Relaxed structures: Sn3N4

The amount of C in Sn3N4 was varied, by putting it in place of one N atom (site 1 of 2) in cells of 28 and 14 atoms. In each cell the atoms and the lattice relaxed.

C substituting for N (site 1 of 2) in Sn3N4 (P63/m), 6.25% C, spin-polarized, relaxed in PBE (VASP):
{"group": "P-6", "cell": {"a": 9.003, "c": 6.928}, "sites": [["C", "1b", 0, 0, 0.5], ["N", "1a", 0, 0, 0], ["N", "2h", "1/3", "2/3", 0.2512], ["N", "3j", 0.0024, 0.3512, 0], ["N", "3k", 0.369, 0.0111, 0.5], ["N", "6l", 0.3403, 0.315, 0.2481], ["Sn", "3j", 0.2604, 0.1717, 0], ["Sn", "3k", 0.2685, 0.1746, 0.5], ["Sn", "6l", 0.0743, 0.4958, 0.249]]}

C substituting for N (site 1 of 2) in Sn3N4 (P63/m), 12.5% C, spin-polarized, relaxed in PBE (VASP):
{"group": "P-6", "cell": {"a": 9.086, "c": 3.431}, "sites": [["C", "1a", 0, 0, 0], ["N", "1f", "2/3", "1/3", 0.5], ["N", "3j", 0.3549, 0.3484, 0], ["N", "3k", 0.0412, 0.3557, 0.5], ["Sn", "3j", 0.0947, 0.2667, 0], ["Sn", "3k", 0.497, 0.4237, 0.5]]}
